Relaxed structures: Li2TaPO6

In Li2TaPO6, every P atom was replaced by V or Sb. Each began in the structure of Li2TaPO6, and the atoms and the lattice relaxed within its symmetry.

Li2TaVO6 (R-3), held on the lattice of Li2TaPO6, relaxed in PBE:
{"group": "R-3", "cell": {"a": 4.933, "c": 12.98}, "sites": [["Li", "6c", 0, 0, 0.2175], ["O", "18f", 0.008, 0.6333, 0.2462], ["Ta", "3a", 0, 0, 0], ["V", "3b", 0, 0, 0.5]]}
